Hexagonal Hf9MoCr3Mn from first principles

The starting structure is that of Hf9Mo4Fe (P63/mmc), with the Mo on one of its sites replaced by Cr, and Fe replaced by Mn.

Method
VASP relaxed the atoms and the lattice in PBE, with PBE PAW potentials (Cr_pv, Mn_pv, Mo_pv, Hf_pv), a 520 eV cutoff, Gaussian smearing of 0.1 eV and 4×4×3 k-points along the computed cell's own vectors. The spins are collinear and spin–orbit coupling is left out, so no moment has an orbital part. An atom's moment is the part within a sphere round it, so the atoms' moments needn't add up to the cell's. In a test, a search of spin orders like the one below ended with antiparallel spins for three in four known antiferromagnets, and with parallel ones for seven in eight ferromagnets.

Computing times, on virtual CPUs of a shared Intel Xeon server
Method | k-points | Work | Runs | Total CPU time
PBE (VASP) | 4×4×3 | 1 cell of 28 atoms, relaxed | 4 | 8.3 h
A total includes any relaxation, mostly from another method's geometry, and further runs for band edges, spin states, other properties or references, whose cells and meshes can differ.

The PBE formation energy is against the pure elements, each relaxed by the same method, and has no fitted corrections. In a test on known compounds, such values lay typically 0.05 eV per atom from measured enthalpies, and over 0.18 in one case of ten. It doesn't show whether the crystal is stable against other compounds.

Results
Net spin moment of the 28-atom cell: PBE gives 3.12 μB
Formation energy: PBE gives −0.005 eV/atom
Volume: PBE gives 18.63 Å³ per atom

In PBE the state given has parallel spins, and no gap or one of under 0.1 eV. Its spins started with sizes of 3 μB on Cr and 4 μB on Mn. The crystal was first relaxed from a start with parallel spins, and two other patterns of signs were then tried at that geometry. The first state is the one given. The nearest other had no atom with a moment of 0.1 μB or more, with a net moment of 0.00 μB for this cell, and lay 3 meV per atom of Cr or Mn above it. So small a difference leaves the true order open. The relaxation kept the symmetry of the atoms and their starting spins. Any distortions of under 0.02 Å were then averaged out.

Structure
The crystal is hexagonal, P63/mmc (No. 194), with a = 8.577 Å, c = 8.186 Å. These and the sites are of the conventional cell, and the computed one has 28 atoms.

Element | Site | Position | Spin moment in PBE (μB)
Cr | 6h | 0.2157, 0.1079, 1/4 | 0.49
Mn | 2c | 1/3, 2/3, 1/4 | 0.38
Mo | 2a | 0, 0, 0 | −0.14
Hf | 12k | 0.1994, 0.3988, 0.0575 | −0.03
Hf | 6h | 0.5403, 0.0806, 1/4 | −0.01